Crystal record: ZrPd4Pt4 (Cm)

This crystal was built from TiPt8 (I4/mmm) by replacing Ti by Zr, then replacing 50% of the Pt by Pd in an ordered pattern.

The geometry is from r2SCAN (our DFT code, 500 eV cutoff) under symmetry constraints. Values from the hybrid HSE06 (our DFT code) and PBEsol (our DFT code) follow a separate relaxation.

Computing times, on virtual CPUs of a shared AMD EPYC server
Method | k-points | One run
r2SCAN (our DFT code) | 9×9×9 | 3.4 min on 2 CPUs
PBEsol (our DFT code) | 9×9×9 | 4 min on 1 CPU
mBEEF (VASP) | 9×9×9 | not given
r2SCAN+SOC (our DFT code) | 9×9×9 | 3 min on 6 CPUs
HSE03 (our DFT code) | 9×9×9 | 3.8 min on 16 CPUs
HSE06 (our DFT code) | 9×9×9 | 3.7 min on 16 CPUs
One run is the wall time to compute the 9-atom cell from scratch, at fixed geometry with those k-points, plus any analysis of its bands, orbitals and charges, which differs between methods.

HSE06 tends to make a metal's bands too wide and its moments too large, so a GGA is often nearer to measurement. The density of states is a broadened average over interpolated bands, and can be 20% or more from the value at the Fermi level itself. The k-mesh alone can make changes of about 3% in the density of states, so its trend here is hardly resolved.

Property | r2SCAN | HSE06 | PBEsol
Formation energy (eV/atom) | −0.521 | −0.592 | −0.494
Volume per atom (Å³) | 15.55 | 15.44 | 15.21
Bulk modulus (GPa) | n/a | n/a | 232
Density of states within 0.4 eV of E_F (states/eV per atom) | 0.83 | 0.65 | 0.87
Shear modulus (GPa) | n/a | n/a | 82

It has no band gap in r2SCAN, and the states at the Fermi level are mainly Pt d and Pd d. It has none in HSE03 or HSE06 either. The force field EAM disagrees on the shear modulus, giving 37 GPa.

At 0 K, r2SCAN finds no imaginary vibration at the zone centre. Its r2SCAN energy of mixing from ZrPt8 and ZrPd8 in the I4/mmm structure is −24 meV/atom.

The crystal is monoclinic (Cm). Its primitive cell in POSCAR format:
ZrPd4Pt4
1.0
-4.1946 4.1992 1.9845
4.1946 -4.1992 1.9845
4.1974 4.202 -1.9845
Zr Pd Pt
1 4 4
Direct
0.0009 0.0003 0.0012
0.334 0.3336 0.6676
0.3328 0.666 0.9988
0 0.6675 0.6676
0.3329 0 0.3329
0.6657 0.6661 0.3318
0.6656 0.3337 0.9992
0.0002 0.3326 0.3329
0.668 0 0.668